Relaxed structures: BiInSb2Te6

In a sheet of BiInSb2Te6, one Te atom in 12 (next to 1 In and 2 Sb) was replaced by As or Br. All runs used one cell of 20 atoms, in which the atoms and the in-plane lattice relaxed.

A sheet of BiInSb2Te6, relaxed in r2SCAN (VASP):
20
Lattice="7.475 4.304 0 -7.475 4.304 0 0 0 20.3791" pbc="T T F"
Te -1.263 2.152 6.504
Te -1.263 6.456 6.504
Te -5.01 4.304 6.588
Te 2.465 4.304 6.588
In 1.206 2.152 8.124
Sb -2.523 4.304 8.14
Sb 4.952 4.304 8.14
In 1.206 6.456 8.124
Te -7.372 4.304 10.044
Te 0.103 4.304 10.044
Te 3.694 2.152 10.128
Te 3.694 6.456 10.128
Sb -4.97 4.304 12.107
Sb 2.505 4.304 12.107
Bi -1.248 2.152 12.156
Bi -1.248 6.456 12.156
Te 1.326 2.152 13.841
Te 1.326 6.456 13.841
Te -2.526 4.304 13.865
Te 4.949 4.304 13.865

A sheet of BiInSb2Te6, relaxed in PBEsol (GPAW):
20
Lattice="7.3438 4.2461 0 -7.3438 4.2461 0 0 0 20.3791" pbc="T T F"
Te -1.258 2.123 6.53
Te -1.258 6.369 6.53
Te -4.921 4.246 6.601
Te 2.423 4.246 6.601
In 1.182 2.123 8.122
In 1.182 6.369 8.122
Sb -2.475 4.246 8.189
Sb 4.869 4.246 8.189
Te -7.247 4.246 10.045
Te 0.096 4.246 10.045
Te 3.616 2.123 10.127
Te 3.616 6.369 10.127
Bi -1.217 2.123 12.112
Sb -4.874 4.246 12.099
Sb 2.469 4.246 12.099
Bi -1.217 6.369 12.112
Te 1.313 2.123 13.83
Te -2.479 4.246 13.845
Te 4.865 4.246 13.845
Te 1.313 6.369 13.83

As substituting for Te (next to 1 In and 2 Sb) in a sheet of BiInSb2Te6, 1 in 12, spin-polarized, relaxed in r2SCAN (VASP):
20
Lattice="7.4588 4.25 0 -7.4588 4.25 0 0 0 20.3791" pbc="T T F"
Te -1.269 2.125 6.457
Te 2.448 4.237 6.58
Te -5.011 4.263 6.58
As -1.471 6.375 6.598
In 0.911 6.375 7.862
In 1.141 2.125 8.12
Sb 4.955 4.177 8.079
Sb -2.504 4.323 8.079
Te -7.296 4.235 10.047
Te 0.163 4.265 10.047
Te 3.729 2.125 10.17
Te 3.724 6.375 10.254
Bi -1.191 2.125 12.139
Sb -4.904 4.235 12.128
Sb 2.554 4.265 12.128
Bi -1.227 6.375 12.169
Te 1.381 2.125 13.893
Te -2.478 4.238 13.896
Te 4.981 4.262 13.896
Te 1.364 6.375 13.875

As substituting for Te (next to 1 In and 2 Sb) in a sheet of BiInSb2Te6, 1 in 12, spin-polarized, relaxed in PBEsol (GPAW) (doubtful):
20
Lattice="7.3068 4.193 0 -7.3068 4.193 0 0 0 20.3791" pbc="T T F"
Te -1.199 2.097 6.547
Te 2.491 4.141 6.558
Te -4.816 4.245 6.558
As -1.236 6.29 6.689
In 1.153 6.29 7.936
In 1.225 2.097 8.147
Sb 4.934 4.096 8.145
Sb -2.373 4.29 8.145
Te 3.593 2.097 10.129
Te -7.211 4.195 10.076
Te 0.096 4.191 10.076
Te 3.498 6.29 10.061
Bi -1.251 2.097 12.038
Sb -4.877 4.177 12.13
Sb 2.429 4.209 12.13
Bi -1.229 6.29 12.155
Te 1.197 2.097 13.827
Te -2.496 4.185 13.882
Te 4.811 4.201 13.882
Te 1.261 6.29 13.889

Br substituting for Te (next to 1 In and 2 Sb) in a sheet of BiInSb2Te6, 1 in 12, relaxed in r2SCAN (VASP):
20
Lattice="7.5236 4.3234 0 -7.5236 4.3234 0 0 0 20.3791" pbc="T T F"
Te -1.363 2.162 6.527
Br -1.146 6.485 6.528
Te -5.022 4.332 6.58
Te 2.501 4.315 6.58
In 1.166 2.162 8.095
In 1.17 6.485 8.094
Sb -2.641 4.23 8.203
Sb 4.883 4.416 8.203
Te -7.403 4.315 10.047
Te 0.121 4.332 10.047
Te -3.719 2.162 10.058
Te 3.733 2.162 10.142
Bi -1.233 2.162 12.11
Bi -1.26 6.485 12.111
Sb 2.492 4.276 12.165
Sb -5.032 4.371 12.165
Te -2.52 4.314 13.83
Te 5.004 4.333 13.83
Te 1.381 6.485 13.809
Te 1.366 2.162 13.877

Br substituting for Te (next to 1 In and 2 Sb) in a sheet of BiInSb2Te6, 1 in 12, relaxed in PBEsol (GPAW):
20
Lattice="7.3802 4.2625 0 -7.3802 4.2625 0 0 0 20.3791" pbc="T T F"
Te -1.341 2.131 6.551
Te -4.927 4.266 6.588
Te 2.454 4.259 6.588
Br -1.21 6.394 6.591
In 1.16 2.131 8.094
In 1.186 6.394 8.122
Sb -2.564 4.186 8.241
Sb 4.816 4.339 8.241
Te -7.28 4.252 10.035
Te 0.1 4.273 10.035
Te -3.679 2.131 10.09
Te 3.643 2.131 10.12
Bi -1.186 2.131 12.087
Sb 2.458 4.218 12.13
Sb -4.922 4.307 12.13
Bi -1.217 6.394 12.083
Te -2.481 4.251 13.809
Te 4.899 4.274 13.809
Te 1.366 6.394 13.785
Te 1.346 2.131 13.868
